Monoclinic Li4HfCO6 from first principles

Li4HfCO6 was modelled from Li4TiCO6 (C2; itself made from Li2CO3 by substitution) by replacing Ti by Hf.

r2SCAN: meta-GGA DFT (our DFT code), gave the structure
PBE0: hybrid DFT (our DFT code), at the r2SCAN geometry
PBEsol: plane-wave DFT (our DFT code), relaxed for itself
MACE-MPA-0: machine-learned potential, relaxed for itself

Computing times, on virtual CPUs of a shared Intel Xeon (Granite Rapids) server
Method | k-points | One run
r2SCAN (our DFT code) | 6×6×6 | 3.2 min on 1 CPU
r2SCAN (VASP) | 6×6×6 | not given
PBEsol (our DFT code) | 6×6×6 | 1.8 min on 1 CPU
r2SCAN+rVV10 (our DFT code) | 6×6×6 | 92 s on 1 CPU
PBE0 (our DFT code) | 3×3×3 | 94 s on 1 CPU
MACE-MPA-0 | n/a | under 1 s on 1 CPU
One run is the wall time to compute the 12-atom cell from scratch, at fixed geometry with those k-points, plus any analysis of its bands, orbitals and charges, which differs between methods.

A machine-learned potential finds that this structure, once disturbed, distorts and gains at least 12 meV per atom. The formation energy's elemental references include diamond-cubic C.

Monoclinic, C2 (No. 5), with a = 10.116 Å, b = 5.355 Å, c = 5.791 Å, β = 124.6°
Li 4c (0.3562, 0.073, 0.215), 4c (0.1705, 0.424, 0.348)
C 2b (0, 0.082, 1/2)
O 2a (0, 0.579, 0), 2b (0, 0.318, 1/2), 4c (0.2021, 0.088, 0.301), 4c (0.4128, 0.456, 0.268)
Hf 2a (0, 0.939, 0)

Li has 3 O at 1.87 to 2.10 Å; Hf has 5 O at 1.93 to 2.18 Å; C has 3 O at 1.26 to 1.30 Å.

Property | Method and value
Band gap (eV) | r2SCAN gives 5.03, PBE0 gives 7.02, PBEsol gives 4.33
Formation energy (eV/atom) | r2SCAN gives −2.357, PBEsol gives −2.235
Volume per atom (Å³) | r2SCAN gives 10.76, PBEsol gives 10.70, MACE-MPA-0 gives 11.46
Harmonic-mean electron mass (m_e) | r2SCAN gives 1.557, PBEsol gives 1.578

In r2SCAN the gap is direct; the valence edge is mainly O p; the conduction edge is mainly C p and O p.

At 0 K, MACE-MPA-0 finds it unstable, with imaginary vibration at the zone centre (down to 75i cm⁻¹).